Monoclinic TlGaCl2Br2 from first principles

The starting structure is that of CdCl2 (R-3m), with Cd replaced by equal parts of Tl and Ga and half of the Cl replaced by Br in one ordered arrangement.

Method
rev-vdW-DF2: plane-wave DFT (VASP), gave the structure
HSE06@PBE: hybrid DFT (GPAW), at the rev-vdW-DF2 geometry
r2SCAN: meta-GGA DFT (GPAW), at the rev-vdW-DF2 geometry

Computing times, on virtual CPUs of a shared server
Method | k-points | One run
rev-vdW-DF2 (VASP) | 7×7×3 | not given
r2SCAN (GPAW) | 7×7×3 | 8.7 min on 2 CPUs
HSE06@PBE (GPAW) | 4×4×2 | 1.9 min on 2 CPUs
One run is the wall time to compute the 6-atom cell from scratch, at fixed geometry with those k-points, plus any analysis of its bands, orbitals and charges, which differs between methods.

A machine-learned potential finds that this structure, once disturbed, distorts and gains at least 104 meV per atom. The HSE06@PBE k-mesh misses a band edge, which was reached by a step of 0.30 eV along the rev-vdW-DF2 bands. Spin-orbit coupling is left out of the properties listed below, though the crystal holds Tl. The formation energy's elemental references include the Br2 molecule.

Structure
Monoclinic, C2/m (No. 12), with a = 11.529 Å, b = 3.717 Å, c = 8.201 Å, β = 112.3°
Cl 4i (0.3842, 0, 0.074)
Ga 2a (0, 0, 0)
Br 4i (0.1547, 0, 0.305)
Tl 2d (0, 1/2, 1/2)

Ga has 2 Br at 2.46 and 4 Cl at 2.49 Å.

Properties
Band gap (eV): rev-vdW-DF2 gives 1.85, HSE06@PBE gives 3.01, r2SCAN gives 2.31
Formation energy (eV/atom): rev-vdW-DF2 gives −1.058
Volume per atom (Å³): rev-vdW-DF2 gives 27.08

In rev-vdW-DF2 the gap is nearly direct; the valence edge is mainly Br p; the conduction edge is mainly Ga s and Cl p.